Relaxed structures: BaCu2As2

Films of BaCu2As2 with (101) faces were cut to different thicknesses. Each has the bulk's composition, and bare surfaces. Indices refer to the conventional cell of the ordered crystal (I4/mmm). The in-plane lattice was held at the bulk's, and all atoms relaxed.

BaCu2As2 (I4/mmm), relaxed in PBEsol (VASP):
{"group": "I4/mmm", "cell": {"a": 4.217, "c": 11.243}, "sites": [["As", "4e", 0, 0, 0.3618], ["Ba", "2a", 0, 0, 0], ["Cu", "4d", 0, 0.5, 0.25]]}

The (101) surface of BaCu2As2 (I4/mmm), 3.9 Å film, relaxed in PBEsol (VASP):
5
Lattice="6.3633 0.0001 0 -1.3974 3.9787 0 0 0 15.8574" pbc="T T F"
As 0.073 2.26 6.482
Cu 1.535 0.539 7.086
Ba 3.568 3.488 7.929
Cu 0.636 2.458 8.772
As 2.098 0.737 9.375

The (101) surface of BaCu2As2 (I4/mmm), 7.9 Å film, relaxed in PBEsol (VASP):
10
Lattice="6.3633 0.0001 0 -1.3974 3.9787 0 0 0 19.8058" pbc="T T F"
As 0.286 2.335 6.571
Cu 1.638 0.575 7.254
Ba 3.537 3.477 7.602
Cu 0.392 2.372 9.017
As 2.36 0.829 9.483
As 4.777 1.678 10.323
Cu 0.382 0.134 10.789
Ba 2.202 3.008 12.204
Cu 5.499 1.931 12.552
As 0.487 0.171 13.235

The (101) surface of BaCu2As2 (I4/mmm), 11.8 Å film, relaxed in PBEsol (VASP):
15
Lattice="6.3633 0.0001 0 -1.3974 3.9787 0 0 0 23.7542" pbc="T T F"
As 0.31 2.343 6.592
Cu 1.714 0.602 7.104
Ba 3.617 3.505 7.64
Cu 0.395 2.373 9.045
As 2.422 0.851 9.335
As 4.953 1.739 10.544
Cu 0.475 0.167 10.707
Ba 2.171 2.997 11.877
Cu 5.265 1.849 13.047
As 0.787 0.276 13.21
As 3.317 1.165 14.419
Cu 3.947 3.621 14.709
Ba 0.725 2.49 16.114
Cu 4.025 1.414 16.65
As 4.032 3.651 17.162
